Relaxed structures: Fe3Sn

Biaxial strain was applied to Fe3Sn in the (0001) plane. Positive strain is tensile. The atoms and the rest of the lattice relaxed, so that the only stress is the imposed one.

Fe3Sn (P63/mmc), spin-polarized, relaxed in LDA (VASP):
{"group": "P6_3/mmc", "cell": {"a": 5.294, "c": 4.191}, "sites": [["Fe", "6h", 0.1519, 0.3037, 0.75], ["Sn", "2c", "1/3", "2/3", 0.25]]}

Fe3Sn (P63/mmc), spin-polarized, relaxed in SCAN (VASP):
{"group": "P6_3/mmc", "cell": {"a": 5.467, "c": 4.317}, "sites": [["Fe", "6h", 0.1495, 0.299, 0.75], ["Sn", "2c", "1/3", "2/3", 0.25]]}

Fe3Sn (P63/mmc), spin-polarized, relaxed in SCAN+rVV10 (VASP):
{"group": "P6_3/mmc", "cell": {"a": 5.452, "c": 4.31}, "sites": [["Fe", "6h", 0.1498, 0.2997, 0.75], ["Sn", "2c", "1/3", "2/3", 0.25]]}

Fe3Sn (P63/mmc), spin-polarized, relaxed in HSE12s (our DFT code) (doubtful: the cells may be in different spin or electronic states, so their differences needn't come from the stated change):
{"group": "P6_3/mmc", "cell": {"a": 5.774, "c": 4.324}, "sites": [["Fe", "6h", 0.1495, 0.299, 0.75], ["Sn", "2c", "1/3", "2/3", 0.25]]}

Fe3Sn (P63/mmc), -2.4% biaxial strain in the (0001) plane, spin-polarized, relaxed in r2SCAN (our DFT code):
{"group": "P6_3/mmc", "cell": {"a": 5.351, "c": 4.411}, "sites": [["Fe", "6h", 0.1531, 0.3061, 0.75], ["Sn", "2c", "1/3", "2/3", 0.25]]}

Fe3Sn (P63/mmc), -2.4% biaxial strain in the (0001) plane, spin-polarized, relaxed in PBEsol (our DFT code):
{"group": "P6_3/mmc", "cell": {"a": 5.224, "c": 4.327}, "sites": [["Fe", "6h", 0.1548, 0.3097, 0.75], ["Sn", "2c", "1/3", "2/3", 0.25]]}

Fe3Sn (P63/mmc), -2.4% biaxial strain in the (0001) plane, spin-polarized, relaxed in SCAN+rVV10 (VASP):
{"group": "P6_3/mmc", "cell": {"a": 5.322, "c": 4.365}, "sites": [["Fe", "6h", 0.1526, 0.3051, 0.75], ["Sn", "2c", "1/3", "2/3", 0.25]]}

Fe3Sn (P63/mmc), -2.4% biaxial strain in the (0001) plane, spin-polarized, relaxed in HSE06 (our DFT code):
{"group": "P6_3/mmc", "cell": {"a": 5.476, "c": 4.425}, "sites": [["Fe", "6h", 0.1512, 0.3023, 0.75], ["Sn", "2c", "1/3", "2/3", 0.25]]}

Fe3Sn (P63/mmc), -1.2% biaxial strain in the (0001) plane, spin-polarized, relaxed in r2SCAN (our DFT code):
{"group": "P6_3/mmc", "cell": {"a": 5.416, "c": 4.382}, "sites": [["Fe", "6h", 0.1518, 0.3037, 0.75], ["Sn", "2c", "1/3", "2/3", 0.25]]}

Fe3Sn (P63/mmc), -1.2% biaxial strain in the (0001) plane, spin-polarized, relaxed in PBEsol (our DFT code):
{"group": "P6_3/mmc", "cell": {"a": 5.288, "c": 4.291}, "sites": [["Fe", "6h", 0.1534, 0.3068, 0.75], ["Sn", "2c", "1/3", "2/3", 0.25]]}

Fe3Sn (P63/mmc), -1.2% biaxial strain in the (0001) plane, spin-polarized, relaxed in SCAN+rVV10 (VASP):
{"group": "P6_3/mmc", "cell": {"a": 5.388, "c": 4.336}, "sites": [["Fe", "6h", 0.1513, 0.3027, 0.75], ["Sn", "2c", "1/3", "2/3", 0.25]]}

Fe3Sn (P63/mmc), -1.2% biaxial strain in the (0001) plane, spin-polarized, relaxed in HSE06 (our DFT code):
{"group": "P6_3/mmc", "cell": {"a": 5.543, "c": 4.387}, "sites": [["Fe", "6h", 0.1502, 0.3004, 0.75], ["Sn", "2c", "1/3", "2/3", 0.25]]}

Fe3Sn (P63/mmc), +1.2% biaxial strain in the (0001) plane, spin-polarized, relaxed in r2SCAN (our DFT code):
{"group": "P6_3/mmc", "cell": {"a": 5.548, "c": 4.32}, "sites": [["Fe", "6h", 0.1495, 0.2989, 0.75], ["Sn", "2c", "1/3", "2/3", 0.25]]}

Fe3Sn (P63/mmc), +1.2% biaxial strain in the (0001) plane, spin-polarized, relaxed in PBEsol (our DFT code):
{"group": "P6_3/mmc", "cell": {"a": 5.416, "c": 4.216}, "sites": [["Fe", "6h", 0.1505, 0.3011, 0.75], ["Sn", "2c", "1/3", "2/3", 0.25]]}

Fe3Sn (P63/mmc), +1.2% biaxial strain in the (0001) plane, spin-polarized, relaxed in SCAN+rVV10 (VASP):
{"group": "P6_3/mmc", "cell": {"a": 5.519, "c": 4.282}, "sites": [["Fe", "6h", 0.149, 0.298, 0.75], ["Sn", "2c", "1/3", "2/3", 0.25]]}

Fe3Sn (P63/mmc), +1.2% biaxial strain in the (0001) plane, spin-polarized, relaxed in HSE06 (our DFT code):
{"group": "P6_3/mmc", "cell": {"a": 5.678, "c": 4.31}, "sites": [["Fe", "6h", 0.1484, 0.2968, 0.75], ["Sn", "2c", "1/3", "2/3", 0.25]]}

Fe3Sn (P63/mmc), +2.4% biaxial strain in the (0001) plane, spin-polarized, relaxed in r2SCAN (our DFT code):
{"group": "P6_3/mmc", "cell": {"a": 5.614, "c": 4.288}, "sites": [["Fe", "6h", 0.1483, 0.2966, 0.75], ["Sn", "2c", "1/3", "2/3", 0.25]]}

Fe3Sn (P63/mmc), +2.4% biaxial strain in the (0001) plane, spin-polarized, relaxed in PBEsol (our DFT code):
{"group": "P6_3/mmc", "cell": {"a": 5.48, "c": 4.179}, "sites": [["Fe", "6h", 0.1492, 0.2984, 0.75], ["Sn", "2c", "1/3", "2/3", 0.25]]}

Fe3Sn (P63/mmc), +2.4% biaxial strain in the (0001) plane, spin-polarized, relaxed in LDA (VASP):
{"group": "P6_3/mmc", "cell": {"a": 5.422, "c": 4.115}, "sites": [["Fe", "6h", 0.1489, 0.2978, 0.75], ["Sn", "2c", "1/3", "2/3", 0.25]]}

Fe3Sn (P63/mmc), +2.4% biaxial strain in the (0001) plane, spin-polarized, relaxed in SCAN (VASP):
{"group": "P6_3/mmc", "cell": {"a": 5.598, "c": 4.255}, "sites": [["Fe", "6h", 0.1476, 0.2953, 0.75], ["Sn", "2c", "1/3", "2/3", 0.25]]}

Fe3Sn (P63/mmc), +2.4% biaxial strain in the (0001) plane, spin-polarized, relaxed in SCAN+rVV10 (VASP):
{"group": "P6_3/mmc", "cell": {"a": 5.584, "c": 4.248}, "sites": [["Fe", "6h", 0.1479, 0.2958, 0.75], ["Sn", "2c", "1/3", "2/3", 0.25]]}

Fe3Sn (P63/mmc), +2.4% biaxial strain in the (0001) plane, spin-polarized, relaxed in HSE06 (our DFT code):
{"group": "P6_3/mmc", "cell": {"a": 5.745, "c": 4.282}, "sites": [["Fe", "6h", 0.1475, 0.2949, 0.75], ["Sn", "2c", "1/3", "2/3", 0.25]]}

Fe3Sn (P63/mmc), +2.4% biaxial strain in the (0001) plane, spin-polarized, relaxed in HSE12s (our DFT code) (doubtful: the cells may be in different spin or electronic states, so their differences needn't come from the stated change):
{"group": "P6_3/mmc", "cell": {"a": 5.912, "c": 4.257}, "sites": [["Fe", "6h", 0.1527, 0.3054, 0.75], ["Sn", "2c", "1/3", "2/3", 0.25]]}

Fe3Sn (P63/mmc), +2.4% biaxial strain in the (0001) plane, other dimensions held, spin-polarized, relaxed in r2SCAN (our DFT code):
{"group": "P6_3/mmc", "cell": {"a": 5.614, "c": 4.352}, "sites": [["Fe", "6h", 0.1481, 0.2963, 0.75], ["Sn", "2c", "1/3", "2/3", 0.25]]}

Fe3Sn (P63/mmc), +2.4% biaxial strain in the (0001) plane, other dimensions held, spin-polarized, relaxed in PBEsol (our DFT code):
{"group": "P6_3/mmc", "cell": {"a": 5.48, "c": 4.253}, "sites": [["Fe", "6h", 0.1492, 0.2983, 0.75], ["Sn", "2c", "1/3", "2/3", 0.25]]}

Fe3Sn (P63/mmc), +2.4% biaxial strain in the (0001) plane, other dimensions held, spin-polarized, relaxed in SCAN+rVV10 (VASP):
{"group": "P6_3/mmc", "cell": {"a": 5.584, "c": 4.31}, "sites": [["Fe", "6h", 0.1478, 0.2956, 0.75], ["Sn", "2c", "1/3", "2/3", 0.25]]}

Fe3Sn (P63/mmc), +2.4% biaxial strain in the (0001) plane, other dimensions held, spin-polarized, relaxed in HSE06 (our DFT code):
{"group": "P6_3/mmc", "cell": {"a": 5.745, "c": 4.342}, "sites": [["Fe", "6h", 0.1473, 0.2945, 0.75], ["Sn", "2c", "1/3", "2/3", 0.25]]}
